Orthorhombic Cd2HgS2Se from first principles

Cd2HgS2Se was built from Cd2ZnS2Se (Imm2; itself made from CdS by substitution) by replacing Zn by Hg.

The geometry is from PBEsol (VASP, 450 eV cutoff) under symmetry constraints. Single-point runs followed with the hybrid HSE06@PBE (GPAW) and rSCAN (GPAW). Values from the machine-learned potential PET-OMat-S follow a separate relaxation.

Computing times, on virtual CPUs of a shared server
Method | k-points | One run
PBEsol (VASP) | 7×7×7 | not given
rSCAN (GPAW) | 7×7×7 | 5.6 min on 6 CPUs
HSE06@PBE (GPAW) | 4×4×4 | 10 min on 2 CPUs
PET-OMat-S | n/a | under 1 s on 1 CPU
One run is the wall time to compute the 6-atom cell from scratch, at fixed geometry with those k-points, plus any analysis of its bands, orbitals and charges, which differs between methods.

Spin-orbit coupling is left out of the properties listed below, though the crystal holds Hg. The formation energy's elemental references include the S8 molecule.

Property | Method and value
Band gap (eV) | PBEsol gives 0.21, HSE06@PBE gives 1.13, rSCAN gives 0.72
Formation energy (eV/atom) | PBEsol gives −0.459, PET-OMat-S gives −0.474
Volume per atom (Å³) | PBEsol gives 26.14, PET-OMat-S gives 27.63
Bulk modulus (GPa) | PBEsol gives 58, PET-OMat-S gives 49
Shear modulus (GPa) | PBEsol gives 16, PET-OMat-S gives 16
Highest TO phonon at Γ (cm⁻¹) | PBEsol gives 281, PET-OMat-S gives 262

The PBEsol gap is so narrow that the bands may be crossed or inverted. The force field Stillinger-Weber disagrees on the highest TO phonon at Γ, giving 368 cm⁻¹.

At 0 K, PBEsol finds no imaginary vibration at the zone centre.

The crystal is orthorhombic, Imm2 (No. 44), with a = 4.199 Å, b = 12.590 Å, c = 5.934 Å. Its sites are S 4d (0, 0.1690, 0.253); Hg 2a (0, 0, 0.016); Se 2b (0, 1/2, 0.245); Cd 4d (0, 0.3277, 0.992). Cd has 3 S at 2.53 and 1 Se at 2.64 Å; Hg has 2 S at 2.55 and 2 Se at 2.64 Å.